YTiSe (P4/nmm)

YTiSe was built from ScTiO (P4/nmm) by replacing Sc by Y, then replacing O by Se.

How was it computed?
We optimised the atoms and lattice with plane-wave r2SCAN in our DFT code, keeping the symmetry. For comparison we relaxed it with the hybrid HSE06 (our DFT code) and PBEsol (our DFT code).

Computing times, on virtual CPUs of a shared AMD EPYC server
Method | k-points | One run
r2SCAN (our DFT code) | 10×10×5 | 76 s on 1 CPU
r2SCAN (VASP) | 10×10×5 | not given
PBEsol (our DFT code) | 10×10×5 | 49 s on 1 CPU
r2SCAN+SOC (VASP) | 10×10×5 | not given
rSCAN (VASP) | 10×10×5 | not given
TM (VASP) | 10×10×5 | not given
HSE06 (our DFT code) | 8×8×4 | 63 s on 8 CPUs
PBEsol+DMFT (w2dynamics) | 10×10×4 | not given
One run is the wall time to compute the 6-atom cell from scratch, at fixed geometry with those k-points, plus any analysis of its bands, orbitals and charges, which differs between methods. DMFT's k-points and times are for primitive cells, which can have fewer atoms, and one run covers its bands and all the iterations of its loop.

A machine-learned potential finds that this structure, once disturbed, distorts and gains at least 14 meV per atom. r2SCAN tends to overstate a metal's moments. HSE06 tends to make a metal's bands too wide and its moments too large, so a GGA is often nearer to measurement. Bulk YTiSe was computed with parallel spins. At its relaxed geometry under PBEsol, one antiparallel start ends within 15 meV per magnetic atom, so the true order is left open. That test may not hold for r2SCAN, which finds much larger moments.

Where are the atoms?
{"space_group": "P4/nmm (No. 129, origin choice 1)", "abc_angstrom": [3.891, 3.891, 8.999], "angles": [90, 90, 90], "sites": [["Se", "2c", 0, 0.5, 0.1393], ["Y", "2c", 0.5, 0, 0.2069], ["Ti", "2c", 0, 0.5, 0.4431]]}

What is known of its stability?
At 0 K, r2SCAN finds no imaginary vibration at the zone centre.

What does the calculation predict?
Property | r2SCAN | HSE06 | PBEsol
Formation energy (eV/atom) | −1.209 | −1.206 | −1.043
Spin moment per atom (μB) | 0.27 | 0.29 | 0.18
Volume per atom (Å³) | 22.71 | 22.47 | 21.73
Bulk modulus (GPa) | n/a | 80 | 84

It has no band gap in r2SCAN, and the states at the Fermi level are mainly Ti d and Y d. It has none in HSE06 either. Dynamical mean-field theory (PBEsol+DMFT in w2dynamics; U = 4.6 eV and J = 0.57 eV on Ti d; a static U of 3 eV on Se p) describes the paramagnet at 600 K. Such results depend on U and J, and some true Mott insulators stay metals. The paramagnet is a metal whose quasiparticles are damped, so its mass enhancement is rough. It has a mass enhancement of 1.7 and no large unscreened d moment.